Relaxed structures: ZrTi2Sn2S10

One point defect at a time was put into ZrTi2Sn2S10: Zr-on-Ti antisite (site 2 of 2); O interstitial. The perfect cell has 45 atoms. Its lattice was held, and the atoms relaxed.

A neutral Zr-on-Ti antisite (site 2 of 2) in ZrTi2Sn2S10 (P3m1), 45-atom cell, relaxed in r2SCAN+D3(BJ):
{"group": "P31m", "cell": {"a": 6.185, "c": 29.111}, "sites": [["S", "3c", 0, 0.3331, 0.0528], ["S", "3c", 0, 0.3333, 0.8489], ["S", "3c", 0, 0.3333, 0.6451], ["S", "3c", 0, 0.3336, 0.4521], ["S", "3c", 0, 0.3473, 0.248], ["S", "3c", 0, 0.6525, 0.1529], ["S", "3c", 0, 0.6665, 0.9507], ["S", "3c", 0, 0.6666, 0.7464], ["S", "3c", 0, 0.6667, 0.5534], ["S", "3c", 0, 0.6671, 0.3496], ["Sn", "1a", 0, 0, 0.4009], ["Sn", "1a", 0, 0, 0.7977], ["Sn", "2b", "1/3", "2/3", 0.4008], ["Sn", "2b", "1/3", "2/3", 0.7977], ["Ti", "1a", 0, 0, 0.5993], ["Ti", "2b", "1/3", "2/3", 0.2005], ["Ti", "2b", "1/3", "2/3", 0.5993], ["Zr", "1a", 0, 0, 0.0017], ["Zr", "1a", 0, 0, 0.2004], ["Zr", "2b", "1/3", "2/3", 0.0018]]}

A neutral Zr-on-Ti antisite (site 2 of 2) in ZrTi2Sn2S10 (P3m1), 45-atom cell, relaxed in rVV10:
{"group": "P31m", "cell": {"a": 6.278, "c": 28.971}, "sites": [["S", "3c", 0, 0.3332, 0.0533], ["S", "3c", 0, 0.3333, 0.8501], ["S", "3c", 0, 0.3333, 0.6456], ["S", "3c", 0, 0.3338, 0.4537], ["S", "3c", 0, 0.3468, 0.2488], ["S", "3c", 0, 0.6528, 0.1526], ["S", "3c", 0, 0.6666, 0.9501], ["S", "3c", 0, 0.6667, 0.7447], ["S", "3c", 0, 0.6667, 0.5527], ["S", "3c", 0, 0.6673, 0.3483], ["Sn", "1a", 0, 0, 0.4012], ["Sn", "1a", 0, 0, 0.7974], ["Sn", "2b", "1/3", "2/3", 0.4009], ["Sn", "2b", "1/3", "2/3", 0.7974], ["Ti", "1a", 0, 0, 0.5991], ["Ti", "2b", "1/3", "2/3", 0.2008], ["Ti", "2b", "1/3", "2/3", 0.5992], ["Zr", "1a", 0, 0, 0.0017], ["Zr", "1a", 0, 0, 0.2005], ["Zr", "2b", "1/3", "2/3", 0.0017]]}

A neutral Zr-on-Ti antisite (site 2 of 2) in ZrTi2Sn2S10 (P3m1), 45-atom cell, relaxed in r2SCAN+rVV10:
{"group": "P31m", "cell": {"a": 6.195, "c": 29.238}, "sites": [["S", "3c", 0, 0.3331, 0.0526], ["S", "3c", 0, 0.3333, 0.8489], ["S", "3c", 0, 0.3333, 0.645], ["S", "3c", 0, 0.3335, 0.4519], ["S", "3c", 0, 0.3473, 0.2478], ["S", "3c", 0, 0.6525, 0.153], ["S", "3c", 0, 0.6665, 0.9509], ["S", "3c", 0, 0.6666, 0.7467], ["S", "3c", 0, 0.6667, 0.5536], ["S", "3c", 0, 0.667, 0.3497], ["Sn", "1a", 0, 0, 0.4009], ["Sn", "1a", 0, 0, 0.7978], ["Sn", "2b", "1/3", "2/3", 0.4007], ["Sn", "2b", "1/3", "2/3", 0.7978], ["Ti", "1a", 0, 0, 0.5993], ["Ti", "2b", "1/3", "2/3", 0.2004], ["Ti", "2b", "1/3", "2/3", 0.5993], ["Zr", "1a", 0, 0, 0.0017], ["Zr", "1a", 0, 0, 0.2003], ["Zr", "2b", "1/3", "2/3", 0.0018]]}

A neutral O interstitial in ZrTi2Sn2S10 (P3m1), 45-atom cell, relaxed in r2SCAN+D3(BJ):
46
Lattice="0 -6.1852 0 -5.3566 3.0926 0 0 0 -29.1113" pbc="T T T"
Zr -1.867 -3.108 -29.04
Zr -3.598 0.079 -29.04
O -3.829 -3.974 -28.547
S -5.248 -1.202 -27.775
S -1.582 -1.039 -27.774
S -3.055 1.764 -27.064
S -3.613 -2.028 -24.676
S -0.053 -2.047 -24.676
S -1.826 1.051 -24.678
Sn -1.83 -3.059 -23.18
Sn -3.626 0.016 -23.18
Sn -0.025 0.011 -23.185
S -0.054 -4.112 -21.694
S -1.826 -0.995 -21.694
S -3.609 2.08 -21.693
S -3.615 -2.048 -18.751
S -0.045 -2.049 -18.751
S -1.83 1.045 -18.749
Ti -1.836 -3.097 -17.408
Ti -3.622 -0.004 -17.413
Ti -0.05 -0.005 -17.412
S -0.044 -4.111 -16.08
S -1.83 -1.017 -16.081
S -3.616 2.074 -16.081
S -3.612 -2.043 -13.138
S -0.041 -2.043 -13.138
S -1.827 1.05 -13.138
Sn -1.827 -3.074 -11.644
Sn -3.612 0.019 -11.644
Sn -0.041 0.019 -11.644
S -0.041 -4.105 -10.156
S -1.827 -1.012 -10.156
S -3.612 2.081 -10.156
S -3.608 -2.046 -7.215
S -0.035 -2.042 -7.215
S -1.82 1.048 -7.216
Ti -1.822 -3.089 -5.886
Ti -3.609 0.002 -5.893
Ti -0.039 0.004 -5.85
S -0.036 -4.104 -4.548
S -1.824 -1.014 -4.548
S -3.607 2.078 -4.543
S -0.079 -2.213 -1.591
S -3.479 -1.917 -1.591
S -1.919 1.108 -1.631
Zr -0.064 -6.148 -0.505

A neutral O interstitial in ZrTi2Sn2S10 (P3m1), 45-atom cell, relaxed in rVV10:
46
Lattice="0 -6.2778 0 -5.4368 3.1389 0 0 0 -28.9711" pbc="T T T"
Zr -1.9 -3.139 -28.902
Zr -3.659 0.094 -28.902
O -3.877 -4.027 -28.418
S -5.328 -1.194 -27.617
S -1.62 -1.049 -27.617
S -3.082 -4.489 -26.874
S -1.852 -5.205 -24.597
S -0.057 -2.07 -24.599
S -3.67 -2.049 -24.598
Sn -0.015 -6.266 -23.062
Sn -1.856 -3.094 -23.066
Sn -3.682 0.021 -23.066
S -3.658 -4.162 -21.54
S -0.056 -4.168 -21.543
S -1.852 -1.001 -21.544
S -3.666 -2.075 -18.684
S -0.042 -2.074 -18.683
S -1.855 1.066 -18.679
Ti -1.883 -3.215 -17.309
Ti -3.695 -0.077 -17.345
Ti -0.076 -0.075 -17.328
S -0.047 -4.157 -15.984
S -1.862 -1.019 -15.984
S -3.675 2.122 -15.983
S -1.852 -5.2 -13.12
S -3.665 -2.061 -13.12
S -0.04 -2.06 -13.12
Sn -0.04 -6.246 -11.588
Sn -1.852 -3.108 -11.591
Sn -3.664 0.031 -11.591
S -3.664 -4.154 -10.067
S -0.04 -4.153 -10.067
S -1.852 -1.016 -10.067
S -1.848 -5.21 -7.21
S -3.66 -2.077 -7.211
S -0.035 -2.062 -7.201
Ti -1.823 -3.198 -5.891
Ti -3.661 -0.063 -5.934
Ti -0.031 -0.055 -5.736
S -3.65 -4.153 -4.506
S -0.031 -4.153 -4.518
S -1.858 -1.017 -4.515
S -1.935 -5.149 -1.64
S -0.087 -2.223 -1.603
S -3.545 -1.934 -1.602
Zr -0.067 -6.228 -0.488

A neutral O interstitial in ZrTi2Sn2S10 (P3m1), 45-atom cell, relaxed in r2SCAN+rVV10:
46
Lattice="0 -6.1947 0 -5.3648 3.0974 0 0 0 -29.2376" pbc="T T T"
Zr -1.87 -3.115 -29.165
Zr -3.604 0.076 -29.165
O -3.833 2.211 -28.675
S -5.256 -1.207 -27.897
S -1.585 -1.044 -27.897
S -3.062 1.765 -27.188
S -0.053 -2.053 -24.78
S -3.618 -2.033 -24.78
S -1.83 1.051 -24.783
Sn -1.833 -3.065 -23.282
Sn -3.631 0.015 -23.282
Sn -0.026 0.01 -23.288
S -0.054 -4.12 -21.795
S -1.829 -0.999 -21.795
S -3.615 2.082 -21.793
S -3.621 -2.05 -18.829
S -0.045 -2.05 -18.829
S -1.833 1.048 -18.827
Ti -1.835 -3.092 -17.485
Ti -3.623 0.006 -17.489
Ti -0.047 0.006 -17.489
S -0.044 -4.114 -16.155
S -1.832 -1.017 -16.155
S -3.621 2.081 -16.155
S -3.617 -2.049 -13.191
S -0.041 -2.049 -13.191
S -1.829 1.049 -13.191
Sn -1.829 -3.081 -11.695
Sn -3.617 0.016 -11.696
Sn -0.041 0.016 -11.695
S -0.041 -4.113 -10.205
S -1.829 -1.016 -10.205
S -3.617 2.081 -10.205
S -3.614 -2.049 -7.241
S -0.036 -2.046 -7.241
S -1.825 1.05 -7.242
Ti -1.829 -3.085 -5.909
Ti -3.618 0.011 -5.913
Ti -0.043 0.013 -5.88
S -0.037 -4.112 -4.57
S -1.827 -1.016 -4.57
S -3.613 2.082 -4.565
S -0.079 -2.218 -1.59
S -3.485 -1.924 -1.59
S -1.921 1.106 -1.63
Zr -0.064 0.035 -0.501
